Tetragonal FeAl2B2 from first principles

The starting structure is a calculated one from the Alexandria database (agm002958391).

r2SCAN: meta-GGA DFT (our DFT code), gave the structure
HSE06: hybrid DFT (our DFT code), relaxed for itself
PBEsol: plane-wave DFT (our DFT code), relaxed for itself

Computing times, on virtual CPUs of a shared AMD EPYC server
Method | k-points | One run
r2SCAN (our DFT code) | 6×6×10 | 74 s on 1 CPU
r2SCAN (VASP) | 6×6×10 | not given
PBEsol (our DFT code) | 6×6×10 | 51 s on 1 CPU
MGGAC (VASP) | 6×6×10 | not given
r2SCAN (our DFT code, second run) | 6×6×10 | 43 s on 1 CPU
HSE06 (our DFT code) | 6×6×10 | 68 s on 6 CPUs
RPA@PBEsol (VASP) | n/a | not given
PBEsol+DMFT (w2dynamics) | 16×8×8 | not given
One run is the wall time to compute the 10-atom cell from scratch, at fixed geometry with those k-points, plus any analysis of its bands, orbitals and charges, which differs between methods. The RPA's time for a cell covers about twenty starts of its program, on the primitive cell and several k-meshes, which count as one run. DMFT's k-points and times are for primitive cells, which can have fewer atoms, and one run covers its bands and all the iterations of its loop.

r2SCAN tends to overstate a metal's moments. HSE06 tends to make a metal's bands too wide and its moments too large, so a GGA is often nearer to measurement. The spins were started parallel, and another order may lie lower.

The crystal is tetragonal (P4/mbm). Its primitive cell in JSON:
{"lattice_angstrom": [[5.4973, 0.0, 0.0], [0.0, 5.4973, 0.0], [0.0, 0.0, 3.1428]], "species": ["B", "B", "B", "B", "Al", "Al", "Al", "Al", "Fe", "Fe"], "fractional": [[0.3908, 0.8908, 0.0], [0.6092, 0.1092, 0.0], [0.1092, 0.3908, 0.0], [0.8908, 0.6092, 0.0], [0.1854, 0.6854, 0.5], [0.8146, 0.3146, 0.5], [0.3146, 0.1854, 0.5], [0.6854, 0.8146, 0.5], [0.0, 0.0, 0.0], [0.5, 0.5, 0.0]]}

Formation energy (eV/atom): r2SCAN gives −0.128, PBEsol gives −0.237
Spin moment per atom (μB): r2SCAN gives 0.07, HSE06 gives 0.25, PBEsol gives 0.02
Volume per atom (Å³): r2SCAN gives 9.50, PBEsol gives 9.45
Bulk modulus (GPa): r2SCAN gives 204, PBEsol gives 207

It has no band gap in r2SCAN. It has none in HSE06 either. Dynamical mean-field theory (PBEsol+DMFT in w2dynamics; U = 6.6 eV and J = 0.82 eV on Fe d) describes the paramagnet at 600 K. Such results depend on U and J. The paramagnet is a Fermi liquid. It has a mass enhancement of 1.3 and no large unscreened d moment.

At 0 K, PBEsol finds no imaginary vibration at the zone centre, though HSE06 finds it unstable, with imaginary vibration at the zone centre (down to 263i cm⁻¹). The RPA's numerical error is about 5 meV per atom in a crystal with a clear gap and 15 in one without, or at times three times that, so it doesn't resolve smaller differences. Its formation energies count from magnetic elements whose own energies can be 0.1 to 0.2 eV per atom off. In RPA@PBEsol (VASP), at the r2SCAN geometry and so with some strain energy, this crystal's formation energy from the elements is −0.169 eV/atom.